Relaxed structures: HfTiC

Films of HfTiC with (100) faces were cut to different thicknesses. Each has the bulk's composition, and bare surfaces. Indices refer to the conventional cell of the ordered crystal (Cmmm). The in-plane lattice was held at the bulk's, and all atoms relaxed.

The (100) surface of HfTiC (Cmmm), 3.5 Å film, relaxed in PBE (VASP):
6
Lattice="7.7033 0 0 0 3.2571 0 0 0 15.8078" pbc="T T F"
Ti 0 0 6.593
C 3.852 0 7.904
C 0 1.629 7.904
Hf 2.319 1.629 7.904
Hf 5.384 1.629 7.904
Ti 0 0 9.215

The (100) surface of HfTiC (Cmmm), 7.1 Å film, relaxed in PBE (VASP):
12
Lattice="7.7033 0 0 0 3.2571 0 0 0 19.3446" pbc="T T F"
Ti 0 0 6.604
C 0 1.629 7.844
C 3.852 0 7.854
Hf 2.3 1.629 7.944
Hf 5.403 1.629 7.944
Ti 0 0 9.324
Ti 3.852 0 10.02
Hf 1.551 1.629 11.4
Hf 6.152 1.629 11.4
C 0 0 11.49
C 3.852 1.629 11.5
Ti 3.852 0 12.741

The (100) surface of HfTiC (Cmmm), 10.6 Å film, relaxed in PBE (VASP):
18
Lattice="7.7033 0 0 0 3.2571 0 0 0 22.8813" pbc="T T F"
Ti 0 0 6.614
C 3.852 0 7.854
C 0 1.629 7.868
Hf 2.299 1.629 7.916
Hf 5.404 1.629 7.916
Ti 0 0 9.326
Ti 3.852 0 10.03
C 0 0 11.441
Hf 1.578 1.629 11.441
C 3.852 1.629 11.441
Hf 6.125 1.629 11.441
Ti 3.852 0 12.851
Ti 0 0 13.555
C 3.852 0 15.027
C 0 1.629 15.013
Hf 2.299 1.629 14.966
Hf 5.404 1.629 14.966
Ti 0 0 16.268

The (100) surface of HfTiC (Cmmm), 14.1 Å film, relaxed in PBE (VASP):
24
Lattice="7.7033 0 0 0 3.2571 0 0 0 26.418" pbc="T T F"
Ti 0 0 6.619
C 3.852 0 7.863
C 0 1.629 7.861
Hf 2.299 1.629 7.922
Hf 5.404 1.629 7.922
Ti 0 0 9.322
Ti 3.852 0 10.036
C 0 0 11.442
Hf 1.579 1.629 11.418
Hf 6.124 1.629 11.418
C 3.852 1.629 11.461
Ti 3.852 0 12.853
Ti 0 0 13.565
C 3.852 0 14.976
C 0 1.629 14.957
Hf 2.273 1.629 15
Hf 5.43 1.629 15
Ti 0 0 16.382
Ti 3.852 0 17.096
Hf 1.553 1.629 18.496
Hf 6.151 1.629 18.496
C 0 0 18.555
C 3.852 1.629 18.557
Ti 3.852 0 19.8
